Relaxed structures: Rb4Au2O

One point defect at a time was put into Rb4Au2O: Rb vacancy (16-fold site); Au vacancy. The perfect cell has 35 atoms. Its lattice was held, and the atoms relaxed.

Rb4Au2O (C2/m), relaxed in r2SCAN:
{"group": "C2/m", "cell": {"a": 12.886, "b": 4.379, "c": 9.248, "beta": 117.93}, "sites": [["Au", "4i", 0.1231, 0.5, 0.6403], ["O", "2a", 0, 0, 0], ["Rb", "4i", 0.0764, 0, 0.3253], ["Rb", "4i", 0.1511, 0.5, 0.0513]]}

A neutral Rb vacancy (16-fold site) in Rb4Au2O (C2/m), 35-atom cell, spin-polarized, relaxed in r2SCAN:
34
Lattice="4.0834 -4.3791 -8.2978 -2.3564 6.5681 -8.1035 8.7963 4.379 7.9097" pbc="T T T"
Au 1.083 2.779 -12.393
Rb 4.343 4.249 -11.07
Rb 4.44 0.054 -10.942
Rb 8.743 4.542 -8.76
Rb 2.286 2.241 -8.559
O 4.025 4.379 -8.365
O 4.033 0.008 -8.273
Rb 5.702 6.581 -8.136
Rb 5.764 2.164 -7.917
Rb 5.71 -2.326 -7.777
Rb -1.166 4.835 -6.776
Rb 3.644 -0.219 -5.625
Rb 9.932 2.294 -5.64
Rb 3.891 4.425 -5.627
Au 7.352 0.022 -5.387
Au 7.737 5.27 -5.383
Au 1.346 6.607 -5.277
Au 1.07 2.268 -5.237
Au 9.423 -0.044 -3.244
Au 9.545 4.755 -3.234
Au 3.116 2.147 -3.094
Rb 6.808 2.413 -2.896
Au 3.147 6.62 -2.943
Rb 6.794 6.889 -2.484
Rb 11.221 2.029 -0.777
Rb 4.66 0.057 -0.56
Rb 4.624 4.381 -0.47
O 0.165 -0.05 -0.446
O 6.436 2.259 -0.214
O 6.289 6.593 0.068
Rb 8.134 4.482 0.279
Au 9.932 1.57 2.517
Rb 6.182 2.232 2.476
Rb 9.257 4.205 4.934

A neutral Rb vacancy (16-fold site) in Rb4Au2O (C2/m), 35-atom cell, spin-polarized, relaxed in PBEsol:
34
Lattice="4.1205 -4.3347 -8.1939 -2.2859 6.4988 -7.9553 8.692 4.3345 7.7201" pbc="T T T"
Au 1.233 2.669 -12.28
Rb 4.377 4.205 -10.935
Rb 4.46 0.06 -10.81
Rb 8.769 4.498 -8.692
Rb 2.32 2.227 -8.446
O 4.042 4.341 -8.256
O 4.049 0.004 -8.164
Rb 5.731 6.504 -8.054
Rb 5.772 2.138 -7.82
Rb 5.727 -2.298 -7.67
Rb -1.055 4.774 -6.698
Rb 9.911 2.292 -5.613
Rb 3.659 -0.218 -5.541
Rb 3.907 4.4 -5.549
Au 7.768 5.241 -5.359
Au 7.376 0.018 -5.347
Au 1.147 2.27 -5.156
Au 1.388 6.543 -5.184
Au 9.363 -0.047 -3.279
Au 9.473 4.682 -3.216
Au 3.109 2.148 -3.076
Rb 6.784 2.379 -2.901
Au 3.102 6.551 -2.9
Rb 6.778 6.789 -2.504
Rb 11.152 1.996 -0.833
Rb 4.632 0.078 -0.575
O 0.173 -0.046 -0.461
Rb 4.607 4.337 -0.49
O 6.404 2.233 -0.244
O 6.275 6.532 0.024
Rb 8.098 4.426 0.247
Au 9.877 1.54 2.43
Rb 6.144 2.19 2.418
Rb 9.159 4.187 4.763

A neutral Au vacancy in Rb4Au2O (C2/m), 35-atom cell, relaxed in r2SCAN:
34
Lattice="4.0834 -4.3791 -8.2978 -2.3564 6.5681 -8.1035 8.7963 4.379 7.9097" pbc="T T T"
Au 0.717 4.34 -11.18
Rb 4.4 0.065 -10.97
Rb 4.442 4.318 -10.918
Rb 8.825 4.405 -8.876
Rb 2.33 2.184 -8.652
O 4.097 0.023 -8.324
O 4.035 4.407 -8.283
O -2.212 6.57 -8.061
Rb 5.814 2.195 -7.887
Rb 5.798 6.58 -7.921
Rb -0.647 4.27 -7.812
Rb 10.009 6.545 -5.851
Rb 3.713 0.027 -5.62
Rb 3.811 4.411 -5.615
Au 7.456 4.328 -5.477
Au 7.486 -0.101 -5.414
Au 1.049 2.298 -5.275
Au 9.463 -0.029 -3.182
Au 9.492 4.366 -3.223
Au 3.028 2.282 -3.057
Rb 6.811 6.547 -2.901
Au 3.102 6.555 -2.945
Rb 6.797 2.184 -2.846
Rb 11.178 2.191 -0.775
Rb 4.68 0 -0.702
Rb 4.697 4.351 -0.556
O 6.402 6.549 -0.221
O 6.365 2.146 -0.144
Rb 8.143 4.366 0.174
Rb 1.723 2.286 0.328
Rb 6.176 2.198 2.532
Rb 6.067 6.532 2.484
Au 9.818 2.232 2.628
Rb 9.209 4.413 5.245

A neutral Au vacancy in Rb4Au2O (C2/m), 35-atom cell, relaxed in PBEsol (doubtful: it relaxed to a cell whose proportions differ from the given one's by over 8%):
34
Lattice="4.1205 -4.3347 -8.1939 -2.2859 6.4988 -7.9553 8.692 4.3345 7.7201" pbc="T T T"
Au 0.754 4.305 -11.012
Rb 4.442 0.067 -10.831
Rb 4.494 4.273 -10.782
Rb 8.833 4.356 -8.802
Rb 2.377 2.166 -8.531
O 4.126 0.019 -8.22
O 4.075 4.364 -8.18
O -2.142 6.497 -7.894
Rb 5.842 2.166 -7.796
Rb 5.834 6.509 -7.826
Rb -0.587 4.218 -7.675
Rb 9.989 6.489 -5.812
Rb 3.735 0.034 -5.543
Rb 3.851 4.354 -5.539
Au 7.524 -0.112 -5.376
Au 7.495 4.272 -5.427
Au 1.104 2.279 -5.177
Au 9.431 4.321 -3.266
Au 9.409 -0.042 -3.215
Au 3.002 2.268 -3.032
Rb 6.784 2.153 -2.864
Au 3.064 6.479 -2.927
Rb 6.78 6.476 -2.922
Rb 11.113 2.17 -0.848
Rb 4.664 0.005 -0.735
Rb 4.679 4.299 -0.591
O 6.372 6.484 -0.275
O 6.346 2.125 -0.192
Rb 8.108 4.325 0.116
Rb 1.708 2.269 0.319
Rb 6.024 6.456 2.403
Rb 6.148 2.169 2.457
Au 9.773 2.223 2.54
Rb 9.117 4.374 5.1
